Monoclinic Co2Si5P7 from first principles

The starting structure is that of CoSi3P3 (P21), with the Si on one of its sites replaced by P.

VASP relaxed the atoms and the lattice in PBE, with PBE PAW potentials (Si, P, Co), a 520 eV cutoff, Gaussian smearing of 0.1 eV and 5×5×2 k-points along the computed cell's own vectors. The spins are collinear and spin–orbit coupling is left out, so no moment has an orbital part. An atom's moment is the part within a sphere round it, so the atoms' moments needn't add up to the cell's.

Computing times, on virtual CPUs of a shared server
Method | k-points | Work | Runs | Total CPU time
PBE (VASP) | 5×5×2 | 1 cell of 28 atoms, relaxed | 6 | 3.4 h
A total includes any relaxation, mostly from another method's geometry, and further runs for band edges, spin states, other properties or references, whose cells and meshes can differ.

The PBE formation energy is against the pure elements, each relaxed by the same method, and has no fitted corrections. In a test on known compounds, such values lay typically 0.05 eV per atom from measured enthalpies, and over 0.18 in one case of ten. It doesn't show whether the crystal is stable against other compounds.

The crystal is monoclinic, P21 (No. 4), with a = 5.910 Å, b = 5.770 Å, c = 12.730 Å, β = 90.5°. These and the sites are of the conventional cell, and the computed one has 28 atoms.

Element | Site | Position | Spin moment in PBE (μB)
Si | 2a | 0.6299, 0.0671, 0.2229 | 0.00
Si | 2a | 0.0825, 0.1727, 0.0461 | 0.00
Si | 2a | 0.5228, 0.0940, 0.6715 | 0.00
Si | 2a | 0.0639, 0.9940, 0.5716 | 0.00
Si | 2a | 0.3624, 0.5862, 0.0729 | 0.00
P | 2a | 0.1641, 0.0419, 0.3228 | 0.00
P | 2a | 0.0207, 0.4116, 0.8241 | 0.00
P | 2a | 0.4406, 0.9823, 0.0723 | 0.00
P | 2a | 0.1339, 0.3833, 0.5734 | 0.00
P | 2a | 0.6565, 0.4571, 0.1800 | 0.00
P | 2a | 0.1343, 0.4282, 0.2797 | 0.00
P | 2a | 0.5889, 0.3303, 0.4516 | 0.00
Co | 2a | 0.0086, 0.5402, 0.1228 | 0.00
Co | 2a | 0.4891, 0.4642, 0.6163 | 0.00

Property | Method and value
Net spin moment of the 28-atom cell | PBE gives 0.00 μB
Formation energy | PBE gives −0.277 eV/atom
Volume | PBE gives 15.50 Å³ per atom

In PBE the state given has no atom with a moment of 0.1 μB or more, and no gap or one of under 0.1 eV. Its spins started with sizes of 2.5 μB on Co. The crystal was first relaxed from a start with parallel spins, and two other patterns of signs were then tried at that geometry. Both ended with much the same moments as the first. An order that wasn't tried may lie lower. The relaxation kept the symmetry of the atoms and their starting spins. Any distortions of under 0.02 Å were then averaged out.